Relaxed structures: PtTe2

In PtTe2, every Pt atom was replaced by Ti, Zr or Pd. Each began in the structure of PtTe2, and the atoms and the lattice relaxed within its symmetry.

PtTe2 (P-3m1), relaxed in PBE+D3(BJ) (VASP):
{"group": "P-3m1", "cell": {"a": 4.052, "c": 5.081}, "sites": [["Pt", "1a", 0, 0, 0], ["Te", "2d", "1/3", "2/3", 0.2674]]}

PtTe2 (P-3m1), relaxed in r2SCAN+rVV10 (VASP):
{"group": "P-3m1", "cell": {"a": 4.048, "c": 5.279}, "sites": [["Pt", "1a", 0, 0, 0], ["Te", "2d", "1/3", "2/3", 0.2581]]}

PtTe2 (P-3m1), relaxed in LDA (SIESTA):
{"group": "P-3m1", "cell": {"a": 4.036, "c": 5.133}, "sites": [["Pt", "1a", 0, 0, 0], ["Te", "2d", "1/3", "2/3", 0.267]]}

PdTe2 (P-3m1), relaxed in PBE+D3(BJ) (VASP):
{"group": "P-3m1", "cell": {"a": 4.045, "c": 5.045}, "sites": [["Pd", "1a", 0, 0, 0], ["Te", "2d", "1/3", "2/3", 0.2726]]}

PdTe2 (P-3m1), relaxed in LDA (SIESTA):
{"group": "P-3m1", "cell": {"a": 4.026, "c": 5.093}, "sites": [["Pd", "1a", 0, 0, 0], ["Te", "2d", "1/3", "2/3", 0.2707]]}

ZrTe2 (P-3m1), held on the lattice of PtTe2, relaxed in PBE+D3(BJ) (VASP):
{"group": "P-3m1", "cell": {"a": 4.052, "c": 5.081}, "sites": [["Te", "2d", "1/3", "2/3", 0.2926], ["Zr", "1a", 0, 0, 0]]}

ZrTe2 (P-3m1), held on the lattice of PtTe2, relaxed in r2SCAN+rVV10 (VASP):
{"group": "P-3m1", "cell": {"a": 4.048, "c": 5.28}, "sites": [["Te", "2d", "1/3", "2/3", 0.2903], ["Zr", "1a", 0, 0, 0]]}
